Relaxed structures: InSbSnS

In InSbSnS, one In atom in 8 was replaced by Mg, Ga or Hg. All runs used one cell of 32 atoms, in which the atoms and the lattice relaxed.

Mg substituting for In in InSbSnS (R3m), 1 in 8, relaxed in r2SCAN:
{"group": "R3m", "cell": {"a": 9.54, "c": 37.658}, "sites": [["In", "3a", 0, 0, 0.5001], ["In", "9b", 0.0012, 0.5006, 0.5008], ["In", "9b", 0.0088, 0.5044, 0.0028], ["Mg", "3a", 0, 0, 0.9948], ["S", "3a", 0, 0, 0.4324], ["S", "3a", 0, 0, 0.93], ["S", "9b", 0.0012, 0.5006, 0.9337], ["S", "9b", 0.0014, 0.5007, 0.4328], ["Sb", "3a", 0, 0, 0.1878], ["Sb", "3a", 0, 0, 0.6863], ["Sb", "9b", 0.0015, 0.5007, 0.1882], ["Sb", "9b", 0.0096, 0.5048, 0.6867], ["Sn", "3a", 0, 0, 0.2651], ["Sn", "3a", 0, 0, 0.7632], ["Sn", "9b", 0.1668, 0.3335, 0.0966], ["Sn", "9b", 0.1671, 0.3342, 0.5989]]}

Mg substituting for In in InSbSnS (R3m), 1 in 8, relaxed in PBEsol:
{"group": "R3m", "cell": {"a": 9.47, "c": 36.899}, "sites": [["In", "3a", 0, 0, 0.5], ["In", "9b", 0.1676, 0.3351, 0.8323], ["In", "9b", 0.1714, 0.3429, 0.3304], ["Mg", "3a", 0, 0, 0.0063], ["S", "3a", 0, 0, 0.0723], ["S", "3a", 0, 0, 0.5689], ["S", "9b", 0.1671, 0.3341, 0.4006], ["S", "9b", 0.1672, 0.3345, 0.9014], ["Sb", "3a", 0, 0, 0.3144], ["Sb", "3a", 0, 0, 0.8124], ["Sb", "9b", 0.1677, 0.3353, 0.1449], ["Sb", "9b", 0.1722, 0.3444, 0.6469], ["Sn", "3a", 0, 0, 0.2361], ["Sn", "3a", 0, 0, 0.7337], ["Sn", "9b", 0, 0.5, 0.2356], ["Sn", "9b", 0.0009, 0.5005, 0.7328]]}

Ga substituting for In in InSbSnS (R3m), 1 in 8, relaxed in r2SCAN:
{"group": "R3m", "cell": {"a": 9.563, "c": 36.93}, "sites": [["Ga", "3a", 0, 0, 0.9982], ["In", "3a", 0, 0, 0.4998], ["In", "9b", 0.0003, 0.5002, 0.5006], ["In", "9b", 0.0022, 0.5011, 0.0007], ["S", "3a", 0, 0, 0.43], ["S", "3a", 0, 0, 0.9346], ["S", "9b", 0.0001, 0.5001, 0.9312], ["S", "9b", 0.0005, 0.5003, 0.4313], ["Sb", "3a", 0, 0, 0.1877], ["Sb", "3a", 0, 0, 0.6872], ["Sb", "9b", 0.014, 0.507, 0.6861], ["Sb", "9b", 0.1668, 0.3335, 0.5215], ["Sn", "3a", 0, 0, 0.2664], ["Sn", "3a", 0, 0, 0.7659], ["Sn", "9b", 0.0018, 0.5009, 0.7651], ["Sn", "9b", 0.0022, 0.5011, 0.2672]]}

Ga substituting for In in InSbSnS (R3m), 1 in 8, relaxed in PBEsol:
{"group": "R3m", "cell": {"a": 9.492, "c": 36.114}, "sites": [["Ga", "3a", 0, 0, 0.0021], ["In", "3a", 0, 0, 0.5001], ["In", "9b", 0.167, 0.334, 0.8327], ["In", "9b", 0.1682, 0.3364, 0.3325], ["S", "3a", 0, 0, 0.0671], ["S", "3a", 0, 0, 0.5713], ["S", "9b", 0.0001, 0.5, 0.0702], ["S", "9b", 0.1669, 0.3339, 0.9034], ["Sb", "3a", 0, 0, 0.3133], ["Sb", "3a", 0, 0, 0.8126], ["Sb", "9b", 0.1667, 0.3334, 0.1451], ["Sb", "9b", 0.174, 0.3479, 0.6474], ["Sn", "3a", 0, 0, 0.2329], ["Sn", "3a", 0, 0, 0.7322], ["Sn", "9b", 0.1675, 0.3349, 0.5668], ["Sn", "9b", 0.1677, 0.3354, 0.0644]]}

Hg substituting for In in InSbSnS (R3m), 1 in 8, relaxed in r2SCAN:
{"group": "R3m", "cell": {"a": 9.542, "c": 37.733}, "sites": [["Hg", "3a", 0, 0, 0.005], ["In", "3a", 0, 0, 0.5003], ["In", "9b", 0.0008, 0.5004, 0.5003], ["In", "9b", 0.0034, 0.5017, 0.0011], ["S", "3a", 0, 0, 0.4325], ["S", "3a", 0, 0, 0.9302], ["S", "9b", 0.0001, 0.5, 0.9328], ["S", "9b", 0.1667, 0.3333, 0.7656], ["Sb", "3a", 0, 0, 0.1876], ["Sb", "3a", 0, 0, 0.687], ["Sb", "9b", 0.0006, 0.5003, 0.1877], ["Sb", "9b", 0.0023, 0.5012, 0.687], ["Sn", "3a", 0, 0, 0.265], ["Sn", "3a", 0, 0, 0.764], ["Sn", "9b", 0.1672, 0.3343, 0.097], ["Sn", "9b", 0.1703, 0.3405, 0.5984]]}

Hg substituting for In in InSbSnS (R3m), 1 in 8, relaxed in PBEsol:
{"group": "R3m", "cell": {"a": 9.472, "c": 36.953}, "sites": [["Hg", "3a", 0, 0, 0.0029], ["In", "3a", 0, 0, 0.5001], ["In", "9b", 0.0007, 0.5004, 0.5005], ["In", "9b", 0.0035, 0.5018, 0.0011], ["S", "3a", 0, 0, 0.431], ["S", "3a", 0, 0, 0.929], ["S", "9b", 0.1668, 0.3336, 0.7646], ["S", "9b", 0.167, 0.334, 0.2649], ["Sb", "3a", 0, 0, 0.1878], ["Sb", "3a", 0, 0, 0.687], ["Sb", "9b", 0.0009, 0.5005, 0.1878], ["Sb", "9b", 0.0041, 0.5021, 0.6867], ["Sn", "3a", 0, 0, 0.2666], ["Sn", "3a", 0, 0, 0.7655], ["Sn", "9b", 0.167, 0.334, 0.0982], ["Sn", "9b", 0.1696, 0.3393, 0.6]]}
